Crystal record: InCr2SbO6 (R3)

The starting structure is that of InSbNi2O6 (R3), with Ni replaced by Cr.

Method
VASP relaxed the atoms and the lattice in PBE+U, with PBE PAW potentials (O, Cr_pv, In_d, Sb), a 520 eV cutoff, Gaussian smearing of 0.05 eV, U = 3.7 eV on Cr d and 5×5×5 k-points along the computed cell's own vectors. r2SCAN was run once at that geometry, with no U, from the same starting spins. Its potential for Cr has the 3p shell in the core. The spins are collinear and spin–orbit coupling is left out, so no moment has an orbital part. An atom's moment is the part within a sphere round it, so the atoms' moments needn't add up to the cell's. In a test, such moments on V to Ni lay typically 0.2 to 0.4 μB from measured ordered moments. In a test, a search of spin orders like the one below ended with antiparallel spins for three in four known antiferromagnets, and with parallel ones for seven in eight ferromagnets.

Computing times, on virtual CPUs of a shared Intel Xeon server
Method | k-points | Work | Runs | Total CPU time
PBE+U (VASP) | 5×5×5 | 1 cell of 10 atoms, relaxed | 5 | 67 min
r2SCAN (VASP) | 5×5×5 | 1 cell of 10 atoms, fixed geometry | 1 | 7.7 min
A total includes any relaxation, mostly from another method's geometry, and further runs for band edges, spin states, other properties or references, whose cells and meshes can differ.

The PBE+U formation energy is against the pure elements, each relaxed by the same method but with no U on Cr. It includes the fitted corrections of Wang et al. (2021) that the Materials Project uses: −0.687 eV for each O and −1.999 eV for each Cr. In a test on known compounds, such values lay typically 0.05 eV per atom from measured enthalpies, and over 0.18 in one case of ten. It doesn't show whether the crystal is stable against other compounds.

Structure
The crystal is trigonal, R3 (No. 146, hexagonal axes), with a = 5.446 Å, c = 13.867 Å. These and the sites are of the conventional cell, and the computed one has 10 atoms.

Element | Site | Position | Spin moment in PBE+U (μB) | Spin moment in r2SCAN (μB)
O | 9b | 0.0655, 0.3157, 0.0912 | −0.02 | 0.00
O | 9b | 0.0259, 0.6306, 0.2610 | −0.03 | −0.01
Cr | 3a | 0, 0, 0.9980 | 2.96 | 2.91
Cr | 3a | 0, 0, 0.4959 | 2.94 | 2.88
In | 3a | 0, 0, 0.2115 | 0.02 | 0.03
Sb | 3a | 0, 0, 0.7144 | 0.01 | 0.01

Results
Property | Method and value
Net spin moment of the 10-atom cell | PBE+U gives 6.00 μB, r2SCAN gives 6.00 μB
Formation energy | PBE+U gives −2.006 eV/atom
Volume | PBE+U gives 11.87 Å³ per atom

In PBE+U the state given has parallel spins, and a gap at the computed k-points. Its spins started with sizes of 4 μB on Cr. The crystal was first relaxed from a start with parallel spins, and two other patterns of signs were then tried at that geometry. The first state is the one given. The nearest other had antiparallel spins that cancel, and lay 4 meV per atom of Cr above it. So small a difference leaves the true order open. The relaxation kept the symmetry of the atoms and their starting spins. Any distortions of under 0.02 Å were then averaged out.